Crystal record: TiV2Co9 (R3m)

The starting structure is that of V2WCo9 (R3m), with W replaced by Ti.

Method
VASP relaxed the atoms and the lattice in PBE, with PBE PAW potentials (Ti_pv, V_pv, Co), a 520 eV cutoff, Gaussian smearing of 0.1 eV and 6×6×3 k-points along the computed cell's own vectors. The spins are collinear and spin–orbit coupling is left out, so no moment has an orbital part. An atom's moment is the part within a sphere round it, so the atoms' moments needn't add up to the cell's. In a test, a search of spin orders like the one below ended with antiparallel spins for three in four known antiferromagnets, and with parallel ones for seven in eight ferromagnets.

Computing times, on virtual CPUs of a shared server
Method | k-points | Work | Runs | Total CPU time
PBE (VASP) | 6×6×3 | 1 cell of 24 atoms, relaxed | 9 | 22 h
A total includes any relaxation, mostly from another method's geometry, and further runs for band edges, spin states, other properties or references, whose cells and meshes can differ.

The PBE formation energy is against the pure elements, each relaxed by the same method, and has no fitted corrections. In a test on known compounds, such values lay typically 0.05 eV per atom from measured enthalpies, and over 0.18 in one case of ten. It doesn't show whether the crystal is stable against other compounds.

Results
Net spin moment of the 24-atom cell: PBE gives 0.00 μB
Formation energy: PBE gives −0.193 eV/atom
Volume: PBE gives 11.02 Å³ per atom

In PBE the state given has no atom with a moment of 0.1 μB or more, and no gap or one of under 0.1 eV. Its spins started with sizes of 2.5 μB on V and 2.5 μB on Co. The cell was doubled to hold this order. The crystal was first relaxed from a start with parallel spins, and two other patterns of signs were then tried at that geometry. The lower lay 6 meV per atom of Co or V below the first state, so it was relaxed in its turn and is the one given. The first had antiparallel spins that don't cancel, with a net moment of 8.21 μB for this cell. So small a difference leaves the true order open. The relaxation kept the symmetry of the atoms and their starting spins. Any distortions of under 0.02 Å were then averaged out.

Structure
The crystal is trigonal (R3m). Its 24-atom cell in fractional coordinates:
a, b, c = 5.01, 6.735, 8.678 Å; α, β, γ = 102.4°, 90°, 68.16°
Ti 0.1712 0.6576 0.6096
Ti 0.6712 0.6576 0.1096
V 0.3264 0.3472 0.8912
V 0.0009 0.9982 0.9997
V 0.8264 0.3472 0.3912
V 0.5009 0.9982 0.4997
Co 0.5942 0.3277 0.6406
Co 0.0782 0.3277 0.6406
Co 0.8362 0.3277 0.8826
Co 0.9092 0.6677 0.859
Co 0.4231 0.6677 0.859
Co 0.6661 0.6677 0.6159
Co 0.745 0.0036 0.7517
Co 0.4982 0.0036 0.9984
Co 0.2515 0.0036 0.7517
Co 0.0942 0.3277 0.1406
Co 0.5782 0.3277 0.1406
Co 0.3362 0.3277 0.3826
Co 0.4092 0.6677 0.359
Co 0.9231 0.6677 0.359
Co 0.1661 0.6677 0.1159
Co 0.245 0.0036 0.2517
Co 0.9982 0.0036 0.4984
Co 0.7515 0.0036 0.2517

Spin moments in μB, in the same order of atoms:
PBE: 0.00 0.00 0.00 0.00 0.00 0.00 0.00 0.00 0.00 0.00 0.00 0.00 0.00 0.00 0.00 0.00 0.00 0.00 0.00 0.00 0.00 0.00 0.00 0.00